Crystal record: Sr2CaInC (P4/mmm)

Sr2CaInC was modelled from Sr2CaInN (P4/mmm) by replacing N by C.

Structure relaxed by r2SCAN in a DFT program. Relaxed separately: the hybrid HSE06.

Computing times, on virtual CPUs of a shared AMD EPYC server
Method | k-points | One run
r2SCAN | 8×8×8 | 61 s on 1 CPU
HSE06 | 7×7×7 | 36 s on 4 CPUs
HSE12s | 7×7×7 | 35 s on 4 CPUs
One run is the wall time to compute the 5-atom cell from scratch, at fixed geometry with those k-points, plus any analysis of its bands, orbitals and charges, which differs between methods.

The formation energy's elemental references include diamond-cubic C. The plasma energy is the unscreened one, from the bands' slopes on the Fermi surface, which was sampled on a fine grid of its own, and not on the k-mesh. It is not the plasmon's energy, which is shifted by transitions between bands. Among metals that have been measured, Drude fits to optical data mostly come within 10% of such values for simple and noble metals. They are up to about 40% lower for transition metals and their compounds, and lower still for strongly correlated ones. The mean over directions is a root mean square. The product ρλ of resistivity and mean free path follows from the Fermi surface alone, which was sampled on a fine grid of its own, and not on the k-mesh. It assumes one mean free path λ for all electrons, and gives neither ρ nor λ by itself. The smaller it is, the less resistivity a thin film's or wire's surfaces add. As a guide to real films it is rough: among metals that have been measured, fits to resistivity against thickness match it for some, and are larger for most, at times tenfold. The mean over directions is a harmonic one. HSE06 tends to make a metal's bands too wide and its moments too large, so a GGA is often nearer to measurement.

{"space_group": "P4/mmm (No. 123)", "abc_angstrom": [5.45, 5.45, 5.109], "angles": [90, 90, 90], "sites": [["C", "1b", 0, 0, 0.5], ["Ca", "1a", 0, 0, 0], ["Sr", "2e", 0, 0.5, 0.5], ["In", "1c", 0.5, 0.5, 0]]}

Formation energy (eV/atom): r2SCAN gives 0.036, HSE06 gives 0.194
Volume per atom (Å³): r2SCAN gives 30.34, HSE06 gives 30.86
Drude plasma energy (mean over directions), in eV: r2SCAN gives 2.65
Resistivity times mean free path, ρλ (mean over directions), in 10⁻¹⁶ Ω m²: r2SCAN gives 19.2

It has no band gap in r2SCAN, and the states at the Fermi level are mainly In p and C p. It has none in HSE06 or HSE12s either.

At 0 K, r2SCAN finds no imaginary vibration at the zone centre, though PBEsol in a DFT program finds an imaginary vibration in a supercell of 60 atoms, which may only come from too few k-points. In r2SCAN it is unstable against its elements.